Relaxed structures: MgCo4O8

In MgCo4O8, every Co atom was replaced by Rh or Ir. Each began in the structure of MgCo4O8, and the atoms and the lattice relaxed within its symmetry.

MgRh4O8 (R3m), held on the lattice of MgCo4O8, relaxed in PBEsol (VASP):
{"group": "R3m", "cell": {"a": 5.601, "c": 14.268}, "sites": [["Mg", "3a", 0, 0, 0.4965], ["O", "3a", 0, 0, 0.2516], ["O", "3a", 0, 0, 0.7389], ["O", "9b", 0.0244, 0.5122, 0.255], ["O", "9b", 0.1696, 0.3392, 0.0808], ["Rh", "3a", 0, 0, 0.8718], ["Rh", "9b", 0.0101, 0.505, 0.0016]]}
